Relaxed structures: TiAu2Al

The outermost plane of Al on both faces of a (110) film of TiAu2Al was replaced by Ga, In or Tl. The film has 16 atoms in its cell. They relaxed, at the in-plane lattice that an earlier step gave it.

A (110) film of TiAu2Al, about 9 Å thick, spin-polarized, relaxed in PBEsol (GPAW):
16
Lattice="6.9536 0 0 0 4.3122 0 0 0 19.468" pbc="T T F"
Al 3.477 0 6.357
Au 1.865 2.156 6.516
Au 5.089 2.156 6.516
Ti 0 0 6.601
Ti 0 2.156 8.55
Al 3.477 2.156 8.609
Au 1.851 0 8.704
Au 5.102 0 8.704
Au 1.851 2.156 10.764
Au 5.102 2.156 10.764
Ti 0 0 10.919
Al 3.477 0 10.86
Ti 0 2.156 12.867
Au 1.865 0 12.952
Au 5.089 0 12.952
Al 3.477 2.156 13.111

A (110) film of TiAu2Al, about 9 Å thick, with Ga for the outermost Al, spin-polarized, relaxed in PBEsol (GPAW):
16
Lattice="6.9536 0 0 0 4.3122 0 0 0 19.7086" pbc="T T F"
Ga 3.477 0 6.272
Au 1.794 2.156 6.64
Au 5.16 2.156 6.64
Ti 0 0 6.776
Ti 0 2.156 8.723
Al 3.477 2.156 8.665
Au 1.882 0 8.837
Au 5.072 0 8.837
Au 1.882 2.156 10.872
Au 5.072 2.156 10.872
Ti 0 0 10.986
Al 3.477 0 11.044
Ti 0 2.156 12.933
Au 1.794 0 13.068
Au 5.16 0 13.068
Ga 3.477 2.156 13.437

A (110) film of TiAu2Al, about 9 Å thick, with In for the outermost Al, spin-polarized, relaxed in PBEsol (GPAW):
16
Lattice="6.9536 0 0 0 4.3122 0 0 0 19.7086" pbc="T T F"
In 3.477 0 6.02
Au 1.636 2.156 6.626
Au 5.318 2.156 6.626
Ti 0 0 6.888
Al 3.477 2.156 8.533
Au 1.948 0 8.841
Au 5.006 0 8.841
Ti 0 2.156 8.861
Ti 0 0 10.848
Au 1.948 2.156 10.868
Au 5.006 2.156 10.868
Al 3.477 0 11.175
Ti 0 2.156 12.821
Au 1.636 0 13.083
Au 5.318 0 13.083
In 3.477 2.156 13.689

A (110) film of TiAu2Al, about 9 Å thick, with Tl for the outermost Al, relaxed in PBEsol (GPAW):
16
Lattice="6.9536 0 0 0 4.3122 0 0 0 19.7086" pbc="T T F"
Tl 3.477 0 5.787
Au 1.56 2.156 6.63
Au 5.394 2.156 6.63
Ti 0 0 7.042
Al 3.477 2.156 8.425
Au 2 0 8.848
Au 4.953 0 8.848
Ti 0 2.156 8.972
Ti 0 0 10.737
Au 2 2.156 10.861
Au 4.953 2.156 10.861
Al 3.477 0 11.283
Ti 0 2.156 12.666
Au 1.56 0 13.079
Au 5.394 0 13.079
Tl 3.477 2.156 13.922
